Relaxed structures: TiBr2

One point defect at a time was put into TiBr2: Br vacancy (site 2 of 2); Ti interstitial. The perfect cell has 36 atoms. Its lattice was held, and the atoms relaxed.

TiBr2 (C2/m), relaxed in r2SCAN+D3(BJ):
{"group": "C2/m", "cell": {"a": 13.634, "b": 3.408, "c": 6.157, "beta": 101.24}, "sites": [["Br", "4i", 0.109, 0.5, 0.3492], ["Br", "4i", 0.143, 0, 0.8679], ["Ti", "4i", 0.2483, 0, 0.311]]}

TiBr2 (C2/m), relaxed in rVV10:
{"group": "C2/m", "cell": {"a": 13.665, "b": 3.451, "c": 6.236, "beta": 101.53}, "sites": [["Br", "4i", 0.107, 0.5, 0.3475], ["Br", "4i", 0.1412, 0, 0.8668], ["Ti", "4i", 0.2482, 0, 0.3102]]}

A neutral Br vacancy (site 2 of 2) in TiBr2 (C2/m), 36-atom cell, spin-polarized, relaxed in r2SCAN+D3(BJ):
35
Lattice="5.7024 5.1124 5.9584 -5.7024 5.1124 -5.9584 -7.9307 -5.1124 6.1528" pbc="T T T"
Br -4.604 3.395 -3.854
Br -7.912 3.388 -2.021
Ti -3.04 3.519 -1.799
Ti -3.04 6.706 -1.799
Ti -9.849 1.682 -1.72
Br -4.721 1.705 -0.728
Br -4.808 5.112 -0.709
Br -2.071 0 0.808
Br -2.06 3.439 0.776
Br -2.06 6.786 0.776
Br -8.914 1.691 0.972
Ti -3.777 1.695 1.895
Ti -3.778 5.112 1.9
Ti -10.608 0 2.068
Br 1.099 1.717 2.105
Br 1.029 5.112 2.133
Br -5.716 0 2.193
Br -5.709 3.394 2.203
Br -2.209 1.724 3.938
Br -9.039 3.324 4.048
Br -2.207 5.112 3.966
Ti 2.676 5.112 4.122
Ti -4.136 0 4.237
Ti -4.146 3.43 4.239
Br 0.981 3.407 5.231
Br -5.839 -1.702 5.333
Br -5.839 1.702 5.333
Br -5.858 5.112 5.294
Br -3.148 0 6.878
Br -3.212 3.422 6.93
Ti 1.926 3.418 7.854
Ti -4.911 -1.619 7.956
Ti -4.911 1.619 7.956
Br -0.007 1.719 8.162
Br -3.337 1.788 10.007

A neutral Br vacancy (site 2 of 2) in TiBr2 (C2/m), 36-atom cell, spin-polarized, relaxed in rVV10:
35
Lattice="5.694 5.1764 6.0096 -5.694 5.1764 -6.0096 -7.9687 -5.1764 6.2531" pbc="T T T"
Br -4.637 3.44 -3.903
Br -7.898 3.441 -1.991
Ti -3.061 3.464 -1.831
Ti -3.061 6.888 -1.831
Ti -9.868 1.708 -1.726
Br -4.765 1.717 -0.724
Br -4.779 5.176 -0.729
Br -2.074 0 0.844
Br -2.064 3.483 0.795
Br -2.064 6.87 0.795
Br -8.909 1.701 1.019
Ti -3.792 1.729 1.948
Ti -3.794 5.176 1.947
Ti -10.639 0 2.111
Br 1.057 1.736 2.107
Br 1.065 5.176 2.117
Br -5.762 0 2.241
Br -5.76 3.449 2.221
Br -2.204 1.735 4.018
Br -2.198 5.176 4.015
Br -9.029 -3.371 4.162
Br -9.029 3.371 4.162
Ti 2.669 5.176 4.174
Ti -4.163 0 4.29
Ti -4.174 3.469 4.284
Br 0.929 3.459 5.285
Br -5.873 -1.724 5.405
Br -5.873 1.724 5.405
Br -5.908 5.176 5.363
Br -3.197 0 6.992
Br -3.215 3.475 7.029
Ti 1.903 3.448 7.958
Ti -4.931 -1.709 8.109
Ti -4.931 1.709 8.109
Br -0.066 1.728 8.23

A neutral Ti interstitial in TiBr2 (C2/m), 36-atom cell, spin-polarized, relaxed in r2SCAN+D3(BJ):
37
Lattice="5.7024 5.1124 5.9584 -5.7024 5.1124 -5.9584 -7.9307 -5.1124 6.1528" pbc="T T T"
Br -4.567 3.394 -3.855
Br -7.846 3.381 -2.039
Ti -9.821 1.694 -1.816
Ti -3.025 3.275 -1.779
Ti -2.97 6.806 -1.793
Br -4.821 1.694 -0.738
Br -4.692 5.099 -0.738
Br -2.088 0.003 0.824
Br -2.088 3.384 0.824
Br -1.985 6.806 0.824
Br -8.853 1.694 0.875
Ti -3.823 1.694 1.879
Ti -3.74 5.196 1.882
Br -5.776 -0.087 2.129
Ti -10.568 0.01 2.056
Br 1.12 1.694 2.132
Br -5.776 3.474 2.129
Br 1.136 5.105 2.104
Ti -7.471 1.694 3.092
Br -2.289 1.694 3.95
Br -2.143 5.119 3.919
Br -8.981 -0.102 4.178
Ti -4.122 -0.134 4.199
Br -8.981 3.489 4.178
Ti -4.122 3.521 4.199
Ti 2.678 5.225 4.18
Br 1.01 3.401 5.22
Br -5.838 -1.745 5.324
Br -5.847 1.694 5.261
Br -5.838 5.133 5.324
Br -3.208 -0.008 6.88
Br -3.208 3.396 6.88
Ti 1.962 3.304 7.84
Ti -4.866 -1.735 8.015
Ti -4.866 1.694 8.059
Br -0.024 1.694 8.103
Br -3.231 1.694 10.021

A neutral Ti interstitial in TiBr2 (C2/m), 36-atom cell, spin-polarized, relaxed in rVV10 (doubtful):
37
Lattice="5.694 5.1764 6.0096 -5.694 5.1764 -6.0096 -7.9687 -5.1764 6.2531" pbc="T T T"
Br -4.619 3.44 -3.893
Br -7.889 3.449 -1.994
Ti -9.839 1.715 -1.814
Ti -3.029 3.38 -1.821
Ti -2.967 6.891 -1.84
Br -4.809 1.715 -0.744
Br -4.718 5.182 -0.745
Br -2.09 0.002 0.858
Br -2.09 3.428 0.858
Br -1.998 6.891 0.851
Br -8.872 1.715 1.005
Ti -3.853 1.715 1.944
Ti -3.773 5.233 1.936
Br -5.803 -0.106 2.079
Br 1.119 1.715 2.114
Br -5.803 3.536 2.079
Br 1.075 5.167 2.116
Ti -10.613 -0.046 2.152
Ti -7.3 1.715 3.203
Br -2.244 1.715 4
Br -2.195 5.157 4.016
Br -8.961 -0.074 4.245
Ti -4.178 -0.028 4.213
Br -8.961 3.504 4.245
Ti -4.178 3.458 4.213
Ti 2.665 5.226 4.188
Br 0.976 3.424 5.264
Br -5.85 -1.748 5.387
Br -5.877 1.715 5.414
Br -5.85 5.178 5.387
Br -3.227 0.002 6.99
Br -3.227 3.428 6.99
Ti 1.921 3.373 7.946
Ti -4.919 -1.7 8.162
Ti -4.926 1.715 8.184
Br -0.081 1.715 8.197
Br -3.298 1.715 10.197
